Relaxed structures: In6P5As

One point defect at a time was put into In6P5As: P vacancy (site 3 of 3); P interstitial; H interstitial. The perfect cell has 24 atoms. Its lattice was held, and the atoms relaxed.

A neutral P vacancy (site 3 of 3) in In6P5As (C222), 24-atom cell, relaxed in r2SCAN:
23
Lattice="5.9402 -0.0002 5.9402 -5.9402 0.0002 5.9402 2.9698 -8.9083 0" pbc="T T T"
In 1.786 -4.615 1.686
As -0.114 -0.114 2.774
P -0.004 -5.901 2.925
P 3.032 -2.891 3.012
In 1.468 -7.439 4.411
In -1.475 -4.389 4.414
In 1.419 -1.466 4.416
In 4.545 -4.121 4.776
P -0.018 -8.891 5.932
P -2.921 -5.938 5.887
P 2.966 -5.904 5.905
P 0.014 -2.984 5.942
P 2.934 -0.014 5.882
In 4.393 -1.787 7.086
In 4.467 -7.404 7.367
In -1.469 -1.451 7.374
In -1.436 -7.38 7.468
In 1.454 -4.51 7.469
P 2.94 -2.97 8.885
As 3.001 -8.906 8.964
P -0.103 -5.796 9.05
In 1.407 -7.37 10.388
In 1.415 -1.666 10.554

A neutral P vacancy (site 3 of 3) in In6P5As (C222), 24-atom cell, relaxed in PBE:
23
Lattice="5.9966 -0.0002 5.9967 -5.9966 0.0002 5.9967 2.998 -8.9922 0" pbc="T T T"
In 1.713 -4.637 1.696
As -0.107 -0.103 2.837
P -0.03 -5.981 2.985
P 3.029 -2.947 3.046
In 1.493 -7.499 4.474
In -1.507 -4.442 4.476
In 1.449 -1.472 4.479
In 4.572 -4.225 4.782
P -0.01 -8.963 6.017
P -2.982 -5.981 5.968
P 2.986 -5.963 5.982
P 0.014 -3.02 5.997
P 2.984 -0.036 5.972
In 4.553 -1.821 7.126
In 4.513 -7.481 7.432
In -1.515 -1.523 7.44
In 1.47 -4.545 7.544
In -1.473 -7.437 7.55
P 3.004 -2.997 8.945
As 2.971 -8.979 9.016
P -0.091 -5.863 9.119
In 1.399 -7.437 10.519
In 1.547 -1.529 10.52

A neutral P interstitial in In6P5As (C222), 24-atom cell, spin-polarized, relaxed in r2SCAN:
25
Lattice="5.9402 -0.0002 5.9402 -5.9402 0.0002 5.9402 2.9698 -8.9083 0" pbc="T T T"
In 1.537 -4.619 1.449
P 3.018 -3.124 2.832
As 2.941 -8.907 3.014
P 0.081 -5.862 3.139
In 1.477 -1.727 4.265
In 4.455 -4.456 4.483
In 1.512 -7.379 4.622
In -1.486 -4.454 4.569
P 5.339 -8.027 5.512
P 3.552 -0.868 5.513
P -2.932 -6.037 5.926
P -0.039 -2.874 5.925
P 2.924 -5.794 6.041
P 5.984 -3.112 6.037
P -2.97 0 5.99
In -1.456 -7.437 7.439
In 1.43 -4.29 7.392
In -1.512 -1.471 7.437
In 4.43 -7.167 7.645
In 4.482 -1.734 7.637
P -0.043 -5.791 8.779
As 0.033 -0.003 8.952
P 2.893 -3.044 9.074
In 1.495 -7.194 10.213
In 1.463 -1.531 10.56

A neutral P interstitial in In6P5As (C222), 24-atom cell, spin-polarized, relaxed in PBE:
25
Lattice="5.9966 -0.0002 5.9967 -5.9966 0.0002 5.9967 2.998 -8.9922 0" pbc="T T T"
In 1.543 -4.647 1.471
P 3.047 -3.149 2.87
As -0.019 0 3.062
P 0.073 -5.93 3.153
In 1.485 -1.763 4.333
In 4.497 -4.498 4.529
In -1.5 -4.495 4.595
In 1.52 -7.439 4.669
P 5.365 -8.118 5.52
P 3.615 -0.862 5.519
P -2.952 -6.074 6.002
P -0.046 -2.919 6.001
P -2.998 0 6.045
P 2.96 -5.856 6.097
P 6.034 -3.135 6.093
In -1.463 -7.51 7.514
In 1.453 -4.346 7.471
In -1.535 -1.482 7.513
In 4.476 -7.265 7.696
In 4.521 -1.722 7.689
P -0.045 -5.849 8.872
P 2.928 -3.059 9.145
As 0.021 -0.002 9.057
In 1.515 -7.239 10.336
In 1.482 -1.554 10.663

A neutral H interstitial in In6P5As (C222), 24-atom cell, relaxed in r2SCAN:
25
Lattice="5.9402 -0.0002 5.9402 -5.9402 0.0002 5.9402 2.9698 -8.9083 0" pbc="T T T"
In 1.532 -4.529 1.448
P 3.004 -3.047 2.885
P 0.037 -5.881 3.011
As 0.013 -0.008 2.959
In 4.48 -4.451 4.418
In 1.514 -1.627 4.365
In 1.461 -7.408 4.484
In -1.465 -4.42 4.469
P 3.268 -0.305 5.648
P -2.92 -5.957 5.907
P 2.923 -5.847 5.897
P 6.027 -3.065 5.902
P 0.007 -2.95 5.934
P -2.962 -0.004 5.927
H 5.318 -8.498 6.563
In -1.441 -7.415 7.385
In 1.458 -4.416 7.425
In 4.555 -1.635 7.397
In -1.518 -1.506 7.372
In 4.272 -7.15 7.59
P 0.009 -5.937 8.885
P 2.997 -2.995 8.888
As -0.002 -0.052 8.917
In 1.518 -7.356 10.359
In 1.555 -1.532 10.411

A neutral H interstitial in In6P5As (C222), 24-atom cell, relaxed in PBE:
25
Lattice="5.9966 -0.0002 5.9967 -5.9966 0.0002 5.9967 2.998 -8.9922 0" pbc="T T T"
In 1.558 -4.538 1.451
P 3.048 -3.057 2.919
P 0.073 -5.935 3.031
As 0.019 -0.017 2.974
In 4.54 -4.498 4.443
In 1.518 -1.648 4.41
In 1.481 -7.506 4.523
In -1.479 -4.477 4.503
P 3.252 -0.294 5.752
P 2.956 -5.907 5.921
P 6.075 -3.081 5.944
P -2.951 -6.012 5.965
P 0.01 -3.001 5.983
P -2.993 -0.005 5.976
H 5.347 -8.598 6.662
In -1.451 -7.485 7.45
In -1.523 -1.52 7.42
In 1.48 -4.473 7.492
In 4.594 -1.665 7.477
In 4.261 -7.122 7.718
P 0.015 -6.002 8.961
P 3.026 -3.04 8.97
As 0.014 -0.046 8.99
In 1.521 -7.431 10.47
In 1.586 -1.556 10.506
